Computed properties of Ta5Nb (Pmm2)

This crystal was derived from Ti5Nb (Pmm2; itself made from Ti by substitution) by replacing Ti by Ta.

VASP relaxed the cell in PBEsol, with PBE PAW potentials (Nb_sv, Ta_pv), a 450 eV cutoff, Gaussian smearing of 0.1 eV. A copy was also relaxed with the machine-learned potential PET-OMAD-S.

Computing times, on virtual CPUs of a shared server
Method | k-points | One run
PBEsol (VASP) | 13×8×5 | 3.5 min on 1 CPU
r2SCAN (VASP) | 13×8×5 | 2.9 min on 4 CPUs
PET-OMAD-S | n/a | under 1 s on 1 CPU
One run is the wall time to compute the 6-atom cell from scratch, at fixed geometry with those k-points, plus any analysis of its bands, orbitals and charges, which differs between methods.

A machine-learned potential finds that this structure, once disturbed, distorts and gains at least 215 meV per atom. The density of states is a broadened average over interpolated bands, and can be 20% or more from the value at the Fermi level itself.

The crystal is orthorhombic (Pmm2). Its primitive cell in fractional coordinates:
a, b, c = 2.69, 4.808, 8.33 Å; α, β, γ = 90°, 90°, 90°
Ta 0 0 0.0009
Ta 0.5 0.5 0.8332
Ta 0 0.5 0.4992
Ta 0.5 0 0.3335
Ta 0.5 0.5 0.1665
Nb 0.5 0 0.6667

Property | Method and value
Formation energy (eV/atom) | PBEsol gives 0.229, PET-OMAD-S gives 0.232
Volume per atom (Å³) | PBEsol gives 17.95, PET-OMAD-S gives 17.95
Density of states at E_F (states/eV per atom) | PBEsol gives 0.99

It has no band gap in PBEsol, and the states at the Fermi level are mainly Ta d.

At 0 K, PET-OMAD-S finds it unstable, with imaginary vibration at the zone centre (down to 161i cm⁻¹). In PBEsol it is unstable against its elements.